Monoclinic Sr5Mo5Si6 from first principles

The starting structure is that of Sr5Si3 (I4/mcm), with half of the Sr replaced by Mo in one ordered arrangement.

Method
We optimised the atoms and lattice with plane-wave PBEsol, keeping the symmetry.

Computing times, on virtual CPUs of a shared Intel Xeon (Granite Rapids) server
Method | k-points | One run
PBEsol | 5×5×6 | 1.8 min on 2 CPUs
r2SCAN | 5×5×6 | 6.1 min on 2 CPUs
HSE06 | 3×3×4 | 4.1 min on 8 CPUs
One run is the wall time to compute the 16-atom cell from scratch, at fixed geometry with those k-points, plus any analysis of its bands, orbitals and charges, which differs between methods.

A machine-learned potential finds that this structure, once disturbed, distorts and gains at least 38 meV per atom.

Structure
{"space_group": "Cm (No. 8)", "abc_angstrom": [10.711, 12.825, 7.481], "angles": [90, 133.83, 90], "sites": [["Si", "2a", 0.9181, 0, 0.2771], ["Si", "2a", 0.3807, 0, 0.5162], ["Si", "2a", 0.6171, 0, 0.5138], ["Si", "2a", 0.1214, 0, 0.7135], ["Si", "4b", 0.0433, 0.2985, 0.0419], ["Sr", "4b", 0.3229, 0.1631, 0.1488], ["Sr", "4b", 0.1937, 0.1838, 0.5317], ["Sr", "2a", 0.99, 0, 0.9688], ["Mo", "4b", 0.2828, 0.4099, 0.4035], ["Mo", "4b", 0.1548, 0.408, 0.8917], ["Mo", "2a", 0.4778, 0, 0.9753]]}

Properties
Property | PBEsol
Formation energy (eV/atom) | 0.046
Volume per atom (Å³) | 23.16

It has no band gap in PBEsol. The machine-learned potential SevenNet-l3i5 has no result, as it relaxes the parent to another structure.

Stability
In PBEsol it is unstable against its elements.